Relaxed structures: ZrB2

In ZrB2, one Zr atom in 18 was replaced by Na or Y. All runs used one cell of 54 atoms, in which the atoms and the lattice relaxed.

Na substituting for Zr in ZrB2 (P-3m1), 1 in 18, relaxed in r2SCAN (VASP):
{"group": "R-3m", "cell": {"a": 9.499, "c": 21.353}, "sites": [["B", "18h", 0.1106, 0.5553, 0.4169], ["B", "18h", 0.1107, 0.5554, 0.2497], ["B", "18h", 0.1108, 0.5554, 0.9167], ["B", "18h", 0.1109, 0.2218, 0.9162], ["B", "18h", 0.1109, 0.2218, 0.0839], ["B", "18h", 0.111, 0.5555, 0.0833], ["Na", "3a", 0, 0, 0], ["Zr", "3b", 0, 0, 0.5], ["Zr", "6c", 0, 0, 0.1673], ["Zr", "6c", 0, 0, 0.3333], ["Zr", "18f", 0, 0.3311, 0], ["Zr", "18g", 0, 0.3335, 0.5]]}

Na substituting for Zr in ZrB2 (P-3m1), 1 in 18, relaxed in PBEsol (VASP):
{"group": "R-3m", "cell": {"a": 9.464, "c": 21.1}, "sites": [["B", "18h", 0.1105, 0.5553, 0.4169], ["B", "18h", 0.1107, 0.5554, 0.2497], ["B", "18h", 0.1108, 0.5554, 0.9167], ["B", "18h", 0.111, 0.222, 0.916], ["B", "18h", 0.111, 0.222, 0.0841], ["B", "18h", 0.111, 0.5555, 0.0833], ["Na", "3a", 0, 0, 0], ["Zr", "3b", 0, 0, 0.5], ["Zr", "6c", 0, 0, 0.1673], ["Zr", "6c", 0, 0, 0.3333], ["Zr", "18f", 0, 0.3314, 0], ["Zr", "18g", 0, 0.3334, 0.5]]}

Y substituting for Zr in ZrB2 (P-3m1), 1 in 18, relaxed in r2SCAN (VASP):
{"group": "R-3m", "cell": {"a": 9.523, "c": 21.402}, "sites": [["B", "18h", 0.1094, 0.5547, 0.5823], ["B", "18h", 0.1094, 0.5547, 0.7509], ["B", "18h", 0.111, 0.2219, 0.5831], ["B", "18h", 0.111, 0.222, 0.4168], ["B", "18h", 0.111, 0.222, 0.7502], ["B", "18h", 0.1111, 0.2221, 0.2498], ["Y", "3a", 0, 0, 0], ["Zr", "3b", 0, 0, 0.5], ["Zr", "6c", 0, 0, 0.1669], ["Zr", "6c", 0, 0, 0.3333], ["Zr", "18f", 0, 0.3341, 0], ["Zr", "18g", 0, 0.333, 0.5]]}

Y substituting for Zr in ZrB2 (P-3m1), 1 in 18, relaxed in PBEsol (VASP):
{"group": "R-3m", "cell": {"a": 9.486, "c": 21.139}, "sites": [["B", "18h", 0.1095, 0.5548, 0.5823], ["B", "18h", 0.1095, 0.5548, 0.7509], ["B", "18h", 0.111, 0.2219, 0.5831], ["B", "18h", 0.111, 0.2221, 0.7502], ["B", "18h", 0.111, 0.2221, 0.4168], ["B", "18h", 0.1111, 0.2222, 0.2498], ["Y", "3a", 0, 0, 0], ["Zr", "3b", 0, 0, 0.5], ["Zr", "6c", 0, 0, 0.1669], ["Zr", "6c", 0, 0, 0.3333], ["Zr", "18f", 0, 0.334, 0], ["Zr", "18g", 0, 0.333, 0.5]]}
